MgZnCd4S2Se4 (Cm)

MgZnCd4S2Se4 was derived from MgZn5S2Se4 (Cm; itself made from ZnSe by substitution) by replacing 80% of the Zn by Cd in an ordered pattern.

We optimised the atoms and lattice with plane-wave HSE06 in VASP, keeping the symmetry. For comparison we relaxed it with r2SCAN (VASP) and the machine-learned potential PET-OMAD-S.

Computing times, on virtual CPUs of a shared Intel Xeon server
Method | k-points | One run
HSE06 (VASP) | 3×2×3 | 6.2 min on 16 CPUs
r2SCAN (VASP) | 7×4×7 | 4.8 min on 16 CPUs
PET-OMAD-S | n/a | under 1 s on 1 CPU
One run is the wall time to compute the 12-atom cell from scratch, at fixed geometry with those k-points, plus any analysis of its bands, orbitals and charges, which differs between methods. Semilocal runs correct the energies, forces and stresses of HSE06 (VASP) for a coarse k-mesh, and a single run's time leaves them out.

The formation energy's elemental references include the S8 molecule. The HSE06 k-mesh is coarse, which can put its gap about 0.1 eV off.

data_MgZnCd4S2Se4
_symmetry_space_group_name_H-M 'Cm'
_symmetry_Int_Tables_number 8
_cell_length_a 21.922
_cell_length_b 4.196
_cell_length_c 6.855
_cell_angle_alpha 90
_cell_angle_beta 90.18
_cell_angle_gamma 90
loop_
_atom_site_label
_atom_site_fract_x
_atom_site_fract_y
_atom_site_fract_z
Mg1 0.2274 0 0.4889
S1 0.7736 0 0.6121
S2 0.2244 0 0.1288
Cd1 0.1136 0 0.0083
Cd2 0.555 0 0.5089
Cd3 0.776 0 0.9879
Zn1 0.4431 0 0.0055
Cd4 0.8848 0 0.5032
Se1 0.1182 0 0.6222
Se2 0.5497 0 0.1229
Se3 0.4425 0 0.6459
Se4 0.8915 0 0.1153

Property | HSE06 | r2SCAN | PET-OMAD-S
Band gap (eV) | 1.98 | 1.47 | n/a
Formation energy (eV/atom) | −0.889 | −0.910 | −0.724
Volume per atom (Å³) | 26.27 | 26.13 | 25.57
Bulk modulus (GPa) | n/a | n/a | 54

In HSE06 the gap is direct; the valence edge is mainly Se p. Local-orbital PBEsol in the program GPAW disagrees on the band gap, giving 0.85 eV. PBEsol in the program VASP disagrees on the band gap, giving 0.91 eV.

At 0 K, PET-OMAD-S finds no imaginary vibration in a supercell of 48 atoms. Its HSE06 energy of mixing from MgZn5S2Se4 and MgCd5S2Se4 in the Cm structure is +4 meV/atom.